Relaxed structures: Li2In

In Li2In, every Li atom was replaced by Zn or Au. Each began in the structure of Li2In, and the atoms and the lattice relaxed within its symmetry.

Li2In (Cmcm), relaxed in PBEsol (our DFT code):
{"group": "Cmcm", "cell": {"a": 4.685, "b": 9.917, "c": 4.661}, "sites": [["In", "4c", 0, 0.4116, 0.75], ["Li", "4c", 0, 0.0889, 0.75], ["Li", "4c", 0, 0.2564, 0.25]]}

Li2In (Cmcm), relaxed in vdW-DF3-opt1 (Quantum ESPRESSO):
{"group": "Cmcm", "cell": {"a": 4.679, "b": 9.922, "c": 4.664}, "sites": [["In", "4c", 0, 0.4104, 0.75], ["Li", "4c", 0, 0.0882, 0.75], ["Li", "4c", 0, 0.2561, 0.25]]}

Li2In (Cmcm), relaxed in HSE06 (our DFT code):
{"group": "Cmcm", "cell": {"a": 4.741, "b": 10.005, "c": 4.692}, "sites": [["In", "4c", 0, 0.4119, 0.75], ["Li", "4c", 0, 0.0906, 0.75], ["Li", "4c", 0, 0.2571, 0.25]]}

Li2In (Cmcm), relaxed in HSE12 (our DFT code):
{"group": "Cmcm", "cell": {"a": 4.742, "b": 9.991, "c": 4.691}, "sites": [["In", "4c", 0, 0.4126, 0.75], ["Li", "4c", 0, 0.0912, 0.75], ["Li", "4c", 0, 0.2576, 0.25]]}

Zn2In (Cmcm), unstable to distortion according to a learned potential, relaxed in vdW-DF3-opt1 (Quantum ESPRESSO):
{"group": "Cmcm", "cell": {"a": 4.053, "b": 13.127, "c": 4.135}, "sites": [["In", "4c", 0, 0.4158, 0.25], ["Zn", "4c", 0, 0.1168, 0.25], ["Zn", "4c", 0, 0.2486, 0.75]]}

Zn2In (Cmcm), unstable to distortion according to a learned potential, relaxed in LDA (VASP):
{"group": "Cmcm", "cell": {"a": 4.018, "b": 12.6, "c": 4.098}, "sites": [["In", "4c", 0, 0.4141, 0.25], ["Zn", "4c", 0, 0.1105, 0.25], ["Zn", "4c", 0, 0.2489, 0.75]]}

Zn2In (Cmcm), unstable to distortion according to a learned potential, relaxed in r2SCAN (our DFT code):
{"group": "Cmcm", "cell": {"a": 4.097, "b": 12.811, "c": 4.18}, "sites": [["In", "4c", 0, 0.414, 0.25], ["Zn", "4c", 0, 0.1116, 0.25], ["Zn", "4c", 0, 0.2486, 0.75]]}

Zn2In (Cmcm), unstable to distortion according to a learned potential, relaxed in HSE06 (our DFT code):
{"group": "Cmcm", "cell": {"a": 4.266, "b": 12.597, "c": 4.194}, "sites": [["In", "4c", 0, 0.4107, 0.75], ["Zn", "4c", 0, 0.0967, 0.75], ["Zn", "4c", 0, 0.2478, 0.25]]}

Zn2In (Cmcm), unstable to distortion according to a learned potential, relaxed in HSE12 (our DFT code):
{"group": "Cmcm", "cell": {"a": 4.259, "b": 12.574, "c": 4.19}, "sites": [["In", "4c", 0, 0.4106, 0.75], ["Zn", "4c", 0, 0.0958, 0.75], ["Zn", "4c", 0, 0.2479, 0.25]]}

Au2In (Cmcm), unstable to distortion according to a learned potential, relaxed in vdW-DF3-opt1 (Quantum ESPRESSO):
{"group": "Cmcm", "cell": {"a": 4.903, "b": 8.655, "c": 5.538}, "sites": [["Au", "4c", 0, 0.0516, 0.75], ["Au", "4c", 0, 0.2802, 0.25], ["In", "4c", 0, 0.3853, 0.75]]}

Au2In (Cmcm), unstable to distortion according to a learned potential, relaxed in LDA (VASP):
{"group": "Cmcm", "cell": {"a": 4.888, "b": 8.529, "c": 5.345}, "sites": [["Au", "4c", 0, 0.0615, 0.75], ["Au", "4c", 0, 0.271, 0.25], ["In", "4c", 0, 0.3935, 0.75]]}

Au2In (Cmcm), unstable to distortion according to a learned potential, relaxed in r2SCAN (our DFT code) (doubtful: it relaxed to a cell whose proportions differ from the given one's by over 8%):
{"group": "Cmcm", "cell": {"a": 4.881, "b": 8.502, "c": 5.969}, "sites": [["Au", "4c", 0, 0.0227, 0.75], ["Au", "4c", 0, 0.3102, 0.25], ["In", "4c", 0, 0.3566, 0.75]]}

Au2In (Cmcm), unstable to distortion according to a learned potential, relaxed in HSE06 (our DFT code):
{"group": "Cmcm", "cell": {"a": 4.934, "b": 8.706, "c": 5.475}, "sites": [["Au", "4c", 0, 0.066, 0.75], ["Au", "4c", 0, 0.267, 0.25], ["In", "4c", 0, 0.3968, 0.75]]}

Au2In (Cmcm), unstable to distortion according to a learned potential, relaxed in HSE12 (our DFT code):
{"group": "Cmcm", "cell": {"a": 4.937, "b": 8.697, "c": 5.452}, "sites": [["Au", "4c", 0, 0.0684, 0.75], ["Au", "4c", 0, 0.2648, 0.25], ["In", "4c", 0, 0.3986, 0.75]]}

Au2In (Cmcm), held on the lattice of Li2In, relaxed in PBEsol (our DFT code):
{"group": "Cmcm", "cell": {"a": 4.685, "b": 9.917, "c": 4.661}, "sites": [["Au", "4c", 0, 0.0792, 0.75], ["Au", "4c", 0, 0.2482, 0.25], ["In", "4c", 0, 0.4043, 0.75]]}

Au2In (Cmcm), held on the lattice of Li2In, relaxed in vdW-DF3-opt1 (Quantum ESPRESSO):
{"group": "Cmcm", "cell": {"a": 4.678, "b": 9.922, "c": 4.665}, "sites": [["Au", "4c", 0, 0.0789, 0.75], ["Au", "4c", 0, 0.2486, 0.25], ["In", "4c", 0, 0.4046, 0.75]]}

Au2In (Cmcm), held on the lattice of Li2In, relaxed in LDA (VASP):
{"group": "Cmcm", "cell": {"a": 4.591, "b": 9.709, "c": 4.584}, "sites": [["Au", "4c", 0, 0.0793, 0.75], ["Au", "4c", 0, 0.2488, 0.25], ["In", "4c", 0, 0.4058, 0.75]]}

Au2In (Cmcm), held on the lattice of Li2In, relaxed in r2SCAN (our DFT code):
{"group": "Cmcm", "cell": {"a": 4.743, "b": 9.982, "c": 4.71}, "sites": [["Au", "4c", 0, 0.0782, 0.75], ["Au", "4c", 0, 0.2492, 0.25], ["In", "4c", 0, 0.4031, 0.75]]}

Au2In (Cmcm), held on the lattice of Li2In, relaxed in HSE06 (our DFT code):
{"group": "Cmcm", "cell": {"a": 4.741, "b": 10.004, "c": 4.692}, "sites": [["Au", "4c", 0, 0.0793, 0.75], ["Au", "4c", 0, 0.2479, 0.25], ["In", "4c", 0, 0.4032, 0.75]]}

Au2In (Cmcm), held on the lattice of Li2In, relaxed in HSE12 (our DFT code):
{"group": "Cmcm", "cell": {"a": 4.742, "b": 9.991, "c": 4.69}, "sites": [["Au", "4c", 0, 0.0793, 0.75], ["Au", "4c", 0, 0.2478, 0.25], ["In", "4c", 0, 0.4033, 0.75]]}
